Relaxed structures: TaZn7

One point defect at a time was put into TaZn7: Ta-on-Zn antisite (next to 12 Zn); Zn vacancy (next to 2 Ta and 10 Zn); O interstitial. The perfect cell has 32 atoms. Its lattice was held, and the atoms relaxed.

TaZn7 (Fm-3m), relaxed in r2SCAN+rVV10:
{"group": "Fm-3m", "cell": {"a": 7.758}, "sites": [["Ta", "4a", 0, 0, 0], ["Zn", "4b", 0, 0, 0.5], ["Zn", "24d", 0, 0.25, 0.25]]}

A neutral Ta-on-Zn antisite (next to 12 Zn) in TaZn7 (Fm-3m), 32-atom cell, relaxed in r2SCAN:
{"group": "Pm-3m", "cell": {"a": 7.792}, "sites": [["Ta", "1a", 0, 0, 0], ["Ta", "1b", 0.5, 0.5, 0.5], ["Ta", "3c", 0, 0.5, 0.5], ["Zn", "3d", 0, 0, 0.5], ["Zn", "12i", 0, 0.2489, 0.2489], ["Zn", "12j", 0.2477, 0.2477, 0.5]]}

A neutral Ta-on-Zn antisite (next to 12 Zn) in TaZn7 (Fm-3m), 32-atom cell, relaxed in PBEsol:
{"group": "Pm-3m", "cell": {"a": 7.757}, "sites": [["Ta", "1a", 0, 0, 0], ["Ta", "1b", 0.5, 0.5, 0.5], ["Ta", "3c", 0, 0.5, 0.5], ["Zn", "3d", 0, 0, 0.5], ["Zn", "12i", 0, 0.249, 0.249], ["Zn", "12j", 0.2475, 0.2475, 0.5]]}

A neutral Ta-on-Zn antisite (next to 12 Zn) in TaZn7 (Fm-3m), 32-atom cell, relaxed in r2SCAN+rVV10:
{"group": "Pm-3m", "cell": {"a": 7.758}, "sites": [["Ta", "1a", 0, 0, 0], ["Ta", "1b", 0.5, 0.5, 0.5], ["Ta", "3c", 0, 0.5, 0.5], ["Zn", "3d", 0, 0, 0.5], ["Zn", "12i", 0, 0.2489, 0.2489], ["Zn", "12j", 0.2474, 0.2474, 0.5]]}

A neutral Zn vacancy (next to 2 Ta and 10 Zn) in TaZn7 (Fm-3m), 32-atom cell, relaxed in r2SCAN:
{"group": "Cmmm", "cell": {"a": 11.02, "b": 11.02, "c": 7.792}, "sites": [["Ta", "4h", 0.245, 0, 0.5], ["Ta", "4i", 0, 0.2592, 0], ["Zn", "2a", 0, 0, 0], ["Zn", "2c", 0, 0.5, 0.5], ["Zn", "2d", 0, 0, 0.5], ["Zn", "4e", 0.25, 0.25, 0], ["Zn", "4f", 0.25, 0.25, 0.5], ["Zn", "4g", 0.1112, 0.5, 0], ["Zn", "4j", 0, 0.2303, 0.5], ["Zn", "16r", 0.1252, 0.3688, 0.2642], ["Zn", "16r", 0.1284, 0.1208, 0.2352]]}

A neutral Zn vacancy (next to 2 Ta and 10 Zn) in TaZn7 (Fm-3m), 32-atom cell, relaxed in PBEsol:
{"group": "Cmmm", "cell": {"a": 10.97, "b": 10.97, "c": 7.757}, "sites": [["Ta", "4h", 0.2447, 0, 0.5], ["Ta", "4i", 0, 0.2597, 0], ["Zn", "2a", 0, 0, 0], ["Zn", "2c", 0, 0.5, 0.5], ["Zn", "2d", 0, 0, 0.5], ["Zn", "4e", 0.25, 0.25, 0], ["Zn", "4f", 0.25, 0.25, 0.5], ["Zn", "4g", 0.1124, 0.5, 0], ["Zn", "4j", 0, 0.2296, 0.5], ["Zn", "16r", 0.1249, 0.3686, 0.2649], ["Zn", "16r", 0.1288, 0.1206, 0.2345]]}

A neutral Zn vacancy (next to 2 Ta and 10 Zn) in TaZn7 (Fm-3m), 32-atom cell, relaxed in r2SCAN+rVV10:
{"group": "Cmmm", "cell": {"a": 10.971, "b": 10.971, "c": 7.758}, "sites": [["Ta", "4h", 0.2449, 0, 0.5], ["Ta", "4i", 0, 0.2592, 0], ["Zn", "2a", 0, 0, 0], ["Zn", "2c", 0, 0.5, 0.5], ["Zn", "2d", 0, 0, 0.5], ["Zn", "4e", 0.25, 0.25, 0], ["Zn", "4f", 0.25, 0.25, 0.5], ["Zn", "4g", 0.1118, 0.5, 0], ["Zn", "4j", 0, 0.2305, 0.5], ["Zn", "16r", 0.1251, 0.3687, 0.2643], ["Zn", "16r", 0.1285, 0.1207, 0.2349]]}

A neutral O interstitial in TaZn7 (Fm-3m), 32-atom cell, relaxed in r2SCAN:
{"group": "P-43m", "cell": {"a": 7.792}, "sites": [["O", "1b", 0.5, 0.5, 0.5], ["Ta", "4e", 0.2463, 0.2463, 0.2463], ["Zn", "4e", 0.2446, 0.2446, 0.7554], ["Zn", "6f", 0, 0, 0.2483], ["Zn", "6g", 0.2289, 0.5, 0.5], ["Zn", "12h", 0, 0.2457, 0.5]]}

A neutral O interstitial in TaZn7 (Fm-3m), 32-atom cell, relaxed in PBEsol:
{"group": "P-43m", "cell": {"a": 7.757}, "sites": [["O", "1b", 0.5, 0.5, 0.5], ["Ta", "4e", 0.2474, 0.2474, 0.2474], ["Zn", "4e", 0.2457, 0.2457, 0.7543], ["Zn", "6f", 0, 0, 0.2476], ["Zn", "6g", 0.226, 0.5, 0.5], ["Zn", "12h", 0, 0.2447, 0.5]]}

A neutral O interstitial in TaZn7 (Fm-3m), 32-atom cell, relaxed in r2SCAN+rVV10:
{"group": "P-43m", "cell": {"a": 7.758}, "sites": [["O", "1b", 0.5, 0.5, 0.5], ["Ta", "4e", 0.2465, 0.2465, 0.2465], ["Zn", "4e", 0.245, 0.245, 0.755], ["Zn", "6f", 0, 0, 0.2482], ["Zn", "6g", 0.2284, 0.5, 0.5], ["Zn", "12h", 0, 0.2455, 0.5]]}
